Monoclinic Ag2Au6InSb from first principles

This crystal was derived from AgAu3Sn (C2/c) by replacing Sn by Sb, then replacing 50% of the Sb by In in an ordered pattern.

We optimised the atoms and lattice with plane-wave PBEsol in our DFT code, keeping the symmetry. For comparison we relaxed it with the hybrid HSE06 (our DFT code).

Computing times, on virtual CPUs of a shared AMD EPYC server
Method | k-points | One run
PBEsol (our DFT code) | 7×7×6 | 2.2 min on 1 CPU
r2SCAN-L (VASP) | 7×7×6 | not given
HSE06 (our DFT code) | 7×7×6 | 2 min on 12 CPUs
One run is the wall time to compute the 10-atom cell from scratch, at fixed geometry with those k-points, plus any analysis of its bands, orbitals and charges, which differs between methods.

PBEsol: This metal's shear constants change too much with the k-mesh or smearing to give. HSE06 tends to make a metal's bands too wide and its moments too large, so a GGA is often nearer to measurement. The density of states is a broadened average over interpolated bands, and can be 20% or more from the value at the Fermi level itself.

Formation energy (eV/atom): PBEsol gives −0.058, HSE06 gives −0.062
Volume per atom (Å³): PBEsol gives 18.03, HSE06 gives 18.68
Bulk modulus (GPa): PBEsol gives 129
Density of states within 0.4 eV of E_F (states/eV per atom): PBEsol gives 0.28, HSE06 gives 0.22

It has no band gap in PBEsol. It has none in HSE06 either. r2SCAN in the program VASP has no result, as it relaxes the crystal to another structure.

At 0 K, PBEsol finds no imaginary vibration at the zone centre. Its PBEsol energy of mixing from AgAu3Sb and AgAu3In in the C2/c structure is −5 meV/atom.

The crystal is monoclinic (C2). Its primitive cell in JSON:
{"lattice_angstrom": [[2.5145, -7.4371, 0.0394], [2.5145, 7.4371, 0.0394], [-1.4608, 0.0, 4.7977]], "species": ["Ag", "Ag", "In", "Sb", "Au", "Au", "Au", "Au", "Au", "Au"], "fractional": [[0.8528, 0.1472, 0.75], [0.1457, 0.8543, 0.25], [0.6495, 0.3505, 0.75], [0.3519, 0.6481, 0.25], [0.4514, 0.5486, 0.75], [0.5531, 0.4469, 0.25], [0.2469, 0.7531, 0.75], [0.7483, 0.2517, 0.25], [0.0489, 0.9511, 0.75], [0.9515, 0.0485, 0.25]]}